Relaxed structures: Sr2NiCu

One point defect at a time was put into Sr2NiCu: Ni vacancy; Sr vacancy (site 2 of 2). The perfect cell has 28 atoms. Its lattice was held, and the atoms relaxed.

A neutral Ni vacancy in Sr2NiCu (R3m), 28-atom cell, relaxed in r2SCAN:
{"group": "R3", "cell": {"a": 11.086, "c": 23.625}, "sites": [["Cu", "3a", 0, 0, 0.0374], ["Cu", "9b", 0.051, 0.255, 0.7042], ["Cu", "9b", 0.1448, 0.7167, 0.0377], ["Ni", "9b", 0.0485, 0.236, 0.3706], ["Ni", "9b", 0.1428, 0.7115, 0.7038], ["Sr", "3a", 0, 0, 0.2868], ["Sr", "3a", 0, 0, 0.456], ["Sr", "9b", 0.0483, 0.2377, 0.9519], ["Sr", "9b", 0.0488, 0.2382, 0.1224], ["Sr", "9b", 0.1408, 0.7141, 0.2882], ["Sr", "9b", 0.1409, 0.7142, 0.4535]]}

A neutral Ni vacancy in Sr2NiCu (R3m), 28-atom cell, relaxed in PBEsol:
{"group": "R3", "cell": {"a": 10.99, "c": 23.094}, "sites": [["Cu", "3a", 0, 0, 0.0375], ["Cu", "9b", 0.0498, 0.2488, 0.7042], ["Cu", "9b", 0.1453, 0.717, 0.0376], ["Ni", "9b", 0.0497, 0.2375, 0.3705], ["Ni", "9b", 0.1423, 0.7123, 0.7038], ["Sr", "3a", 0, 0, 0.2864], ["Sr", "3a", 0, 0, 0.4558], ["Sr", "9b", 0.0471, 0.2377, 0.9523], ["Sr", "9b", 0.0475, 0.2383, 0.1222], ["Sr", "9b", 0.1402, 0.7142, 0.4544], ["Sr", "9b", 0.1403, 0.7143, 0.2872]]}

A neutral Ni vacancy in Sr2NiCu (R3m), 28-atom cell, relaxed in r2SCAN+rVV10:
{"group": "R3", "cell": {"a": 11.023, "c": 23.443}, "sites": [["Cu", "3a", 0, 0, 0.9626], ["Cu", "9b", 0.0501, 0.8115, 0.629], ["Cu", "9b", 0.1303, 0.4128, 0.9624], ["Ni", "9b", 0.0449, 0.8095, 0.9629], ["Ni", "9b", 0.1457, 0.4305, 0.2961], ["Sr", "3a", 0, 0, 0.5435], ["Sr", "3a", 0, 0, 0.714], ["Sr", "9b", 0.0474, 0.8077, 0.3791], ["Sr", "9b", 0.0475, 0.8078, 0.2125], ["Sr", "9b", 0.1437, 0.4284, 0.5436], ["Sr", "9b", 0.1438, 0.429, 0.7153]]}

A neutral Sr vacancy (site 2 of 2) in Sr2NiCu (R3m), 28-atom cell, relaxed in r2SCAN:
{"group": "R3", "cell": {"a": 11.086, "c": 23.625}, "sites": [["Cu", "3a", 0, 0, 0.3251], ["Cu", "9b", 0.0491, 0.2386, 0.9897], ["Cu", "9b", 0.1472, 0.713, 0.3231], ["Ni", "3a", 0, 0, 0.9894], ["Ni", "9b", 0.0478, 0.2405, 0.6535], ["Ni", "9b", 0.1398, 0.7112, 0.9909], ["Sr", "3a", 0, 0, 0.5717], ["Sr", "9b", 0.0496, 0.2383, 0.2402], ["Sr", "9b", 0.05, 0.2427, 0.4071], ["Sr", "9b", 0.142, 0.716, 0.5734], ["Sr", "9b", 0.1421, 0.7179, 0.7401]]}

A neutral Sr vacancy (site 2 of 2) in Sr2NiCu (R3m), 28-atom cell, relaxed in PBEsol:
{"group": "R3", "cell": {"a": 10.99, "c": 23.094}, "sites": [["Cu", "3a", 0, 0, 0.325], ["Cu", "9b", 0.0497, 0.2387, 0.9896], ["Cu", "9b", 0.1475, 0.7128, 0.3235], ["Ni", "3a", 0, 0, 0.9896], ["Ni", "9b", 0.0479, 0.241, 0.6535], ["Ni", "9b", 0.1393, 0.7106, 0.9908], ["Sr", "3a", 0, 0, 0.5715], ["Sr", "9b", 0.0494, 0.2421, 0.4074], ["Sr", "9b", 0.0497, 0.2383, 0.2398], ["Sr", "9b", 0.1422, 0.716, 0.5729], ["Sr", "9b", 0.1425, 0.718, 0.7404]]}

A neutral Sr vacancy (site 2 of 2) in Sr2NiCu (R3m), 28-atom cell, relaxed in r2SCAN+rVV10:
{"group": "R3", "cell": {"a": 11.023, "c": 23.443}, "sites": [["Cu", "3a", 0, 0, 0.6748], ["Cu", "9b", 0.0462, 0.814, 0.3434], ["Cu", "9b", 0.1439, 0.428, 0.677], ["Ni", "3a", 0, 0, 0.0105], ["Ni", "9b", 0.0444, 0.8063, 0.6758], ["Ni", "9b", 0.1407, 0.4263, 0.0131], ["Sr", "3a", 0, 0, 0.429], ["Sr", "9b", 0.0492, 0.809, 0.094], ["Sr", "9b", 0.0515, 0.8088, 0.9259], ["Sr", "9b", 0.1405, 0.4237, 0.2589], ["Sr", "9b", 0.1448, 0.4284, 0.427]]}
